Relaxed structures: Ba2ZrSnO6

In Ba2ZrSnO6, every Sn atom was replaced by Hf or Pb. Each began in the structure of Ba2ZrSnO6, and the atoms and the lattice relaxed within its symmetry.

Ba2ZrPbO6 (P4/mmm), unstable to distortion according to a learned potential, relaxed in LDA (GPAW):
{"group": "P4/mmm", "cell": {"a": 4.19, "c": 8.332}, "sites": [["Ba", "2h", 0.5, 0.5, 0.2483], ["O", "2e", 0, 0.5, 0.5], ["O", "2f", 0, 0.5, 0], ["O", "2g", 0, 0, 0.2443], ["Pb", "1b", 0, 0, 0.5], ["Zr", "1a", 0, 0, 0]]}

Ba2ZrPbO6 (P4/mmm), unstable to distortion according to a learned potential, relaxed in r2SCAN (VASP):
{"group": "P4/mmm", "cell": {"a": 4.261, "c": 8.473}, "sites": [["Ba", "2h", 0.5, 0.5, 0.2488], ["O", "2e", 0, 0.5, 0.5], ["O", "2f", 0, 0.5, 0], ["O", "2g", 0, 0, 0.2442], ["Pb", "1b", 0, 0, 0.5], ["Zr", "1a", 0, 0, 0]]}
